Relaxed structures: ZrMoS2Te2

In ZrMoS2Te2, one Mo atom in 4 was replaced by Nb or In. All runs used one cell of 24 atoms, in which the atoms and the lattice relaxed.

ZrMoS2Te2 (P3m1), relaxed in r2SCAN+rVV10 (our DFT code):
{"group": "P3m1", "cell": {"a": 3.545, "c": 13.214}, "sites": [["Mo", "1a", 0, 0, 0.7769], ["S", "1a", 0, 0, 0.1087], ["S", "1c", "2/3", "1/3", 0.883], ["Te", "1a", 0, 0, 0.3739], ["Te", "1c", "2/3", "1/3", 0.6387], ["Zr", "1c", "2/3", "1/3", 0.2188]]}

ZrMoS2Te2 (P3m1), relaxed in rVV10 (our DFT code):
{"group": "P3m1", "cell": {"a": 3.583, "c": 13.25}, "sites": [["Mo", "1a", 0, 0, 0.2216], ["S", "1a", 0, 0, 0.8936], ["S", "1c", "2/3", "1/3", 0.1147], ["Te", "1a", 0, 0, 0.6246], ["Te", "1c", "2/3", "1/3", 0.3626], ["Zr", "1c", "2/3", "1/3", 0.783]]}

ZrMoS2Te2 (P3m1), relaxed in SCAN+rVV10 (VASP):
{"group": "P3m1", "cell": {"a": 3.517, "c": 13.335}, "sites": [["Mo", "1b", "1/3", "2/3", 0.7772], ["S", "1b", "1/3", "2/3", 0.1082], ["S", "1c", "2/3", "1/3", 0.8828], ["Te", "1b", "1/3", "2/3", 0.3734], ["Te", "1c", "2/3", "1/3", 0.6404], ["Zr", "1c", "2/3", "1/3", 0.2179]]}

Nb substituting for Mo in ZrMoS2Te2 (P3m1), 1 in 4, relaxed in r2SCAN+rVV10 (our DFT code):
{"group": "P3m1", "cell": {"a": 7.151, "c": 13.097}, "sites": [["Mo", "3d", 0.5007, 0.0014, 0.2195], ["Nb", "1a", 0, 0, 0.2157], ["S", "1a", 0, 0, 0.8939], ["S", "1b", "1/3", "2/3", 0.1169], ["S", "3d", 0.3403, 0.1701, 0.1143], ["S", "3d", 0.5, 0.0001, 0.894], ["Te", "1a", 0, 0, 0.6282], ["Te", "1b", "1/3", "2/3", 0.3584], ["Te", "3d", 0.0003, 0.5001, 0.6284], ["Te", "3d", 0.3367, 0.1683, 0.3602], ["Zr", "1b", "1/3", "2/3", 0.7847], ["Zr", "3d", 0.3334, 0.1667, 0.7843]]}

Nb substituting for Mo in ZrMoS2Te2 (P3m1), 1 in 4, relaxed in rVV10 (our DFT code):
{"group": "P3m1", "cell": {"a": 7.234, "c": 13.099}, "sites": [["Mo", "3d", 0.5007, 0.0013, 0.218], ["Nb", "1a", 0, 0, 0.2143], ["S", "1a", 0, 0, 0.8959], ["S", "1b", "1/3", "2/3", 0.1142], ["S", "3d", 0.3397, 0.1699, 0.1117], ["S", "3d", 0.5001, 0.0002, 0.8963], ["Te", "1a", 0, 0, 0.6266], ["Te", "1b", "1/3", "2/3", 0.36], ["Te", "3d", 0.0005, 0.5002, 0.627], ["Te", "3d", 0.3363, 0.1682, 0.3617], ["Zr", "1b", "1/3", "2/3", 0.787], ["Zr", "3d", 0.3335, 0.1667, 0.7861]]}

Nb substituting for Mo in ZrMoS2Te2 (P3m1), 1 in 4, relaxed in SCAN+rVV10 (VASP):
{"group": "P3m1", "cell": {"a": 7.115, "c": 13.15}, "sites": [["Mo", "3d", 0.5005, 0.0011, 0.2197], ["Nb", "1a", 0, 0, 0.216], ["S", "1a", 0, 0, 0.8938], ["S", "1b", "1/3", "2/3", 0.117], ["S", "3d", 0.3402, 0.1701, 0.1148], ["S", "3d", 0.5001, 0.0002, 0.8941], ["Te", "1a", 0, 0, 0.6281], ["Te", "1b", "1/3", "2/3", 0.3576], ["Te", "3d", 0.0004, 0.5002, 0.6284], ["Te", "3d", 0.3371, 0.1685, 0.3594], ["Zr", "1b", "1/3", "2/3", 0.785], ["Zr", "3d", 0.3334, 0.1667, 0.7844]]}

In substituting for Mo in ZrMoS2Te2 (P3m1), 1 in 4, relaxed in r2SCAN+rVV10 (our DFT code):
{"group": "P3m1", "cell": {"a": 7.285, "c": 13.01}, "sites": [["In", "1a", 0, 0, 0.2056], ["Mo", "3d", 0.5057, 0.0113, 0.2199], ["S", "1a", 0, 0, 0.8928], ["S", "1b", "1/3", "2/3", 0.1226], ["S", "3d", 0.358, 0.179, 0.1124], ["S", "3d", 0.5001, 0.0003, 0.8924], ["Te", "1a", 0, 0, 0.6287], ["Te", "1b", "1/3", "2/3", 0.3565], ["Te", "3d", 0.0012, 0.5006, 0.6288], ["Te", "3d", 0.3553, 0.1776, 0.3657], ["Zr", "1b", "1/3", "2/3", 0.7849], ["Zr", "3d", 0.3335, 0.1667, 0.7838]]}

In substituting for Mo in ZrMoS2Te2 (P3m1), 1 in 4, relaxed in rVV10 (our DFT code):
{"group": "P3m1", "cell": {"a": 7.389, "c": 12.97}, "sites": [["In", "1a", 0, 0, 0.201], ["Mo", "3d", 0.5058, 0.0116, 0.2195], ["S", "1a", 0, 0, 0.8944], ["S", "1b", "1/3", "2/3", 0.1211], ["S", "3d", 0.3618, 0.1809, 0.1098], ["S", "3d", 0.5, 0, 0.8937], ["Te", "1a", 0, 0, 0.627], ["Te", "1b", "1/3", "2/3", 0.3594], ["Te", "3d", 0.0016, 0.5008, 0.6271], ["Te", "3d", 0.3547, 0.1774, 0.3684], ["Zr", "1b", "1/3", "2/3", 0.7865], ["Zr", "3d", 0.3336, 0.1668, 0.785]]}

In substituting for Mo in ZrMoS2Te2 (P3m1), 1 in 4, relaxed in SCAN+rVV10 (VASP):
{"group": "P3m1", "cell": {"a": 7.258, "c": 13.114}, "sites": [["In", "1a", 0, 0, 0.2046], ["Mo", "3d", 0.505, 0.0101, 0.2215], ["S", "1a", 0, 0, 0.891], ["S", "1b", "1/3", "2/3", 0.1242], ["S", "3d", 0.3587, 0.1793, 0.1141], ["S", "3d", 0.5002, 0.0004, 0.8907], ["Te", "1a", 0, 0, 0.6288], ["Te", "1b", "1/3", "2/3", 0.3569], ["Te", "3d", 0.0012, 0.5006, 0.6289], ["Te", "3d", 0.3573, 0.1786, 0.3652], ["Zr", "1b", "1/3", "2/3", 0.784], ["Zr", "3d", 0.3336, 0.1668, 0.783]]}
